Magnetic moments of Gd5Ga2As (Amm2)

The starting structure is that of Er5Ga2As (Amm2), with Er replaced by Gd.

Method
VASP relaxed the atoms and the lattice in PBE+U, with PBE PAW potentials (Ga_d, As, Gd), a 520 eV cutoff, Gaussian smearing of 0.1 eV, U = 6 eV on Gd f and 4×4×4 k-points along the computed cell's own vectors. The spins are collinear and spin–orbit coupling is left out, so no moment has an orbital part. An atom's moment is the part within a sphere round it, so the atoms' moments needn't add up to the cell's. In a test, a search of spin orders like the one below ended with antiparallel spins for three in four known antiferromagnets, and with parallel ones for seven in eight ferromagnets.

Computing times, on virtual CPUs of a shared server
Method | k-points | Work | Runs | Total CPU time
PBE+U (VASP) | 4×4×4 | 1 cell of 16 atoms, relaxed | 5 | 63 h
A total includes any relaxation, mostly from another method's geometry, and further runs for band edges, spin states, other properties or references, whose cells and meshes can differ.

The PBE+U formation energy is against the pure elements, each relaxed by the same method, and has no fitted corrections. In a test on known compounds, such values lay typically 0.05 eV per atom from measured enthalpies, and over 0.18 in one case of ten. It doesn't show whether the crystal is stable against other compounds.

Results
Property | Method and value
Net spin moment of the 16-atom cell | PBE+U gives 76.07 μB
Formation energy | PBE+U gives −0.660 eV/atom
Volume | PBE+U gives 26.70 Å³ per atom

In PBE+U the state given has parallel spins, and no gap or one of under 0.1 eV. Its spins started with sizes of 7 μB on Gd. The crystal was first relaxed from a start with parallel spins, and two other patterns of signs were then tried at that geometry. The first state is the one given. The nearest other had antiparallel spins that don't cancel, with a net moment of 61.22 μB for this cell, and lay 14 meV per atom of Gd above it. An order that wasn't tried may lie lower. The relaxation kept the symmetry of the atoms and their starting spins. Any distortions of under 0.02 Å were then averaged out.

Structure
The crystal is orthorhombic (Amm2). Its 16-atom cell in POSCAR format:
Gd5Ga2As
1.0
6.4618 0 0
0 7.5758 4.3631
0 -7.5758 4.3631
Ga As Gd
4 2 10
Direct
0.5 0.3955 0.3955
0 0.9994 0.3871
0 0.3871 0.9994
0 0.6063 0.6063
0.5 0.9996 0.6149
0.5 0.6149 0.9996
0.7489 0.3308 0.6676
0.7489 0.6676 0.3308
0.2511 0.6676 0.3308
0.2511 0.3308 0.6676
0.5 0.0016 0.2548
0.5 0.2548 0.0016
0.5 0.7498 0.7498
0 0.999 0.7427
0 0.7427 0.999
0 0.2523 0.2523

Spin moments in μB, in the same order of atoms:
PBE+U: −0.02 −0.02 −0.02 0.00 −0.09 −0.09 7.04 7.04 7.04 7.04 7.07 7.07 7.07 7.04 7.04 7.03